Crystal record: WVN (P3m1)

This crystal was derived from TiVN (P3m1) by replacing Ti by W.

r2SCAN: meta-GGA DFT (our DFT code), gave the structure
HSE06: hybrid DFT (our DFT code), relaxed for itself

Computing times, on virtual CPUs of a shared AMD EPYC server
Method | k-points | One run
r2SCAN (our DFT code) | 15×15×8 | 34 s on 1 CPU
r2SCAN+SOC (our DFT code) | 15×15×8 | 71 s on 1 CPU
HSE06 (our DFT code) | 12×12×7 | 46 s on 2 CPUs
RPA@r2SCAN (VASP) | n/a | not given
PBEsol+DMFT (w2dynamics) | 24×24×14 | not given
One run is the wall time to compute the 3-atom cell from scratch, at fixed geometry with those k-points, plus any analysis of its bands, orbitals and charges, which differs between methods. The RPA's time for a cell covers about twenty starts of its program, on the primitive cell and several k-meshes, which count as one run. DMFT's k-points and times are for primitive cells, which can have fewer atoms, and one run covers its bands and all the iterations of its loop.

The plasma energy is the unscreened one, from the bands' slopes on the Fermi surface, which was sampled on a fine grid of its own, and not on the k-mesh. It is not the plasmon's energy, which is shifted by transitions between bands. Among metals that have been measured, Drude fits to optical data mostly come within 10% of such values for simple and noble metals. They are up to about 40% lower for transition metals and their compounds, and lower still for strongly correlated ones. The mean over directions is a root mean square. Spin-orbit coupling can matter with W: in tests on metals with 5d elements, it lowered the plasma energy by 5% typically and 17% at most. The resistivity is only the part that phonons cause in a perfect, ordered crystal, by the Boltzmann equation with harmonic phonons and no thermal expansion. In tests, half of 74 compounds measured 1.1 to 2 times r2SCAN's value, or 1.2 to 2.1 times PBEsol's, in part from their defects. A quarter measured more, carbides often several times as much, and a few about a third less than was computed. Spin-orbit coupling is left out, and can matter with W: in tests with Ta, W, Re, Ir and Pt, leaving it out put the resistivity 4 to 36% low. With a mean free path under about 3 nm a real metal's resistivity begins to saturate. That is left out, and may be why PBEsol puts titanium's and vanadium's about 25% high. Vanadium's is 60% high in r2SCAN, which makes its coupling too strong. The mean over directions is the inverse of the mean conductivity, and is near a polycrystal's value. HSE06 tends to make a metal's bands too wide and its moments too large, so a GGA is often nearer to measurement.

The crystal is trigonal (P3m1). Its primitive cell in fractional coordinates:
a, b, c = 2.92, 2.92, 4.609 Å; α, β, γ = 90°, 90°, 120°
N 0.6667 0.3333 0.7301
W 0 0 0.0116
V 0.3333 0.6667 0.497

Formation energy (eV/atom): r2SCAN gives −0.492, HSE06 gives −0.420
Volume per atom (Å³): r2SCAN gives 11.34, HSE06 gives 11.20
Resistivity from phonons at 300 K (mean over directions), in μΩ cm: r2SCAN gives 27.0
Drude plasma energy (mean over directions), in eV: r2SCAN gives 6.91

It has no band gap in r2SCAN, and the states at the Fermi level are mainly V d and W d. It has none in HSE06 either. Local-orbital LDA in the program SIESTA disagrees on the formation energy, giving −0.862 eV/atom. Dynamical mean-field theory (PBEsol+DMFT in w2dynamics; U = 5.8 eV and J = 0.64 eV on V d; a static U of 6 eV on N p) describes the paramagnet at 600 K. Such results depend on U and J, and some true Mott insulators stay metals. The paramagnet is a Fermi liquid. It has a mass enhancement of 1.2 and no large unscreened d moment.

At 0 K, r2SCAN finds no imaginary vibration in a supercell of 225 atoms, though the machine-learned potential MACE-MPA-0 finds almost no stiffness against one strain. The RPA's numerical error is about 5 meV per atom in a crystal with a clear gap and 15 in one without, or at times three times that, so it doesn't resolve smaller differences. In RPA@r2SCAN (VASP), at the r2SCAN geometry, this crystal's formation energy from the elements is −0.427 eV/atom.